Relaxed structures: SrBe2PAs

Films of SrBe2PAs with (100) faces were cut to different thicknesses. Each has the bulk's composition, and bare surfaces. The in-plane lattice was held at the bulk's, and all atoms relaxed.

The (100) surface of SrBe2PAs (I4mm), 3.7 Å film, relaxed in r2SCAN (VASP) (doubtful: the cells may differ in a second way, such as a distortion that only some of them made, so their differences needn't come from the stated change):
10
Lattice="12.687 0 0 0 3.7362 0 0 0 14.8519" pbc="T T F"
As 2.043 1.868 5.079
Be 3.034 0 5.64
Sr 12.663 0 6.411
Be 3.533 1.868 6.754
P 4.379 0 7.298
P 10.722 1.868 7.553
Be 9.876 0 8.098
Sr 6.32 1.868 8.441
Be 9.378 1.868 9.212
As 8.387 0 9.773

The (100) surface of SrBe2PAs (I4mm), 3.7 Å film, relaxed in PBEsol (VASP) (doubtful: the cells may differ in a second way, such as a distortion that only some of them made, so their differences needn't come from the stated change):
10
Lattice="12.5118 0 0 0 3.7081 0 0 0 14.8519" pbc="T T F"
As 1.984 1.854 5.042
Be 2.997 0 5.607
Sr 0.019 0 6.504
Be 3.467 1.854 6.726
P 4.318 0 7.284
P 10.574 1.854 7.568
Be 9.723 0 8.126
Sr 6.275 1.854 8.348
Be 9.253 1.854 9.245
As 8.24 0 9.81

The (100) surface of SrBe2PAs (I4mm), 5.6 Å film, relaxed in r2SCAN (VASP) (doubtful: the cells may differ in a second way, such as a distortion that only some of them made, so their differences needn't come from the stated change):
15
Lattice="12.687 0 0 0 3.7362 0 0 0 16.7039" pbc="T T F"
As 2.256 1.868 6.263
P 10.646 1.868 6.464
Sr 6.219 1.868 6.588
Be 3.138 0 6.829
Be 9.792 0 6.787
Sr 0.025 0 8.352
P 4.68 0 8.352
As 8.02 0 8.352
Be 3.259 1.868 8.352
Be 9.556 1.868 8.352
Be 3.138 0 9.875
Be 9.792 0 9.916
Sr 6.219 1.868 10.116
P 10.646 1.868 10.24
As 2.256 1.868 10.441

The (100) surface of SrBe2PAs (I4mm), 5.6 Å film, relaxed in PBEsol (VASP) (doubtful: the cells may differ in a second way, such as a distortion that only some of them made, so their differences needn't come from the stated change):
15
Lattice="12.5118 0 0 0 3.7081 0 0 0 16.7039" pbc="T T F"
As 2.223 1.854 6.248
Sr 6.062 1.854 6.538
P 10.546 1.854 6.47
Be 3.118 0 6.85
Be 9.644 0 6.825
Sr 0.027 0 8.352
P 4.649 0 8.352
As 7.868 0 8.352
Be 3.212 1.854 8.352
Be 9.466 1.854 8.352
Be 3.118 0 9.854
Be 9.644 0 9.879
Sr 6.062 1.854 10.166
P 10.546 1.854 10.234
As 2.223 1.854 10.456

The (100) surface of SrBe2PAs (I4mm), 7.4 Å film, relaxed in r2SCAN (VASP) (doubtful: the cells may differ in a second way, such as a distortion that only some of them made, so their differences needn't come from the stated change):
20
Lattice="12.687 0 0 0 3.7362 0 0 0 18.5558" pbc="T T F"
P 10.784 1.868 5.174
Be 9.809 0 5.426
Sr 12.601 0 6.784
Be 9.515 1.868 6.948
As 8.206 0 7.062
As 2.456 1.868 7.389
Sr 5.862 1.868 7.627
Be 3.191 0 8.155
P 10.965 1.868 8.838
Be 9.632 0 8.875
P 4.622 0 9.718
Be 3.288 1.868 9.681
Be 9.534 1.868 10.401
Sr 12.205 0 10.929
As 8.8 0 11.167
As 1.863 1.868 11.493
Be 3.172 0 11.608
Sr 6.258 1.868 11.772
Be 3.465 1.868 13.13
P 4.44 0 13.382

The (100) surface of SrBe2PAs (I4mm), 7.4 Å film, relaxed in PBEsol (VASP) (doubtful: the cells may differ in a second way, such as a distortion that only some of them made, so their differences needn't come from the stated change):
20
Lattice="12.5118 0 0 0 3.7081 0 0 0 18.5558" pbc="T T F"
P 10.659 1.854 5.181
Be 9.67 0 5.441
Sr 12.421 0 6.801
Be 9.392 1.854 6.968
As 8.066 0 7.053
As 2.415 1.854 7.424
Sr 5.76 1.854 7.663
Be 3.152 0 8.202
Be 9.497 0 8.848
P 10.843 1.854 8.799
Be 3.241 1.854 9.708
P 4.587 0 9.757
Be 9.408 1.854 10.354
Sr 12.016 0 10.893
As 8.67 0 11.132
As 1.81 1.854 11.502
Be 3.136 0 11.588
Sr 6.165 1.854 11.755
Be 3.414 1.854 13.115
P 4.403 0 13.375
